Crystal record: PdPtNi2SiGe (P21/m)

PdPtNi2SiGe was derived from PdNiGe (P4/nmm) by making a 2 + 2 superlattice of Pd and Pt (100) planes, then replacing 50% of the Ge by Si in an ordered pattern.

r2SCAN: meta-GGA DFT (VASP), gave the structure
PBEsol: plane-wave DFT (VASP), relaxed for itself
MACE-MPA-0: machine-learned potential, relaxed for itself

Computing times, on virtual CPUs of a shared Intel Xeon server
Method | k-points | One run
r2SCAN (VASP) | 8×5×4 | not given
r2SCAN (GPAW) | 8×5×4 | 7.5 min on 8 CPUs
PBEsol (VASP) | 8×5×4 | not given
MACE-MPA-0 | n/a | under 1 s on 1 CPU
One run is the wall time to compute the 12-atom cell from scratch, at fixed geometry with those k-points, plus any analysis of its bands, orbitals and charges, which differs between methods.

The properties listed below are for a state with no moment on Ni. The density of states is a broadened average over interpolated bands, and can be 20% or more from the value at the Fermi level itself.

data_PdPtNi2SiGe
_symmetry_space_group_name_H-M 'P21/m'
_symmetry_Int_Tables_number 11
_cell_length_a 6.123
_cell_length_b 3.592
_cell_length_c 7.149
_cell_angle_alpha 90
_cell_angle_beta 90.9
_cell_angle_gamma 90
loop_
_atom_site_label
_atom_site_fract_x
_atom_site_fract_y
_atom_site_fract_z
Ni1 0.0047 0.75 0.6217
Ni2 0.003 0.25 0.8733
Ge1 0.747 0.25 0.1212
Si1 0.2377 0.75 0.3754
Pt1 0.3498 0.25 0.1484
Pd1 0.3675 0.25 0.613

Method | Formation energy (eV/atom) | Volume per atom (Å³) | Bulk modulus (GPa) | Density of states within 0.4 eV of E_F (states/eV per atom)
r2SCAN | −0.544 | 13.10 | n/a | 0.22
PBEsol | −0.596 | 12.94 | n/a | 0.24
MACE-MPA-0 | −0.532 | 13.47 | 168 | n/a

It has no band gap in r2SCAN.

At 0 K, MACE-MPA-0 finds no imaginary vibration in a supercell of 48 atoms.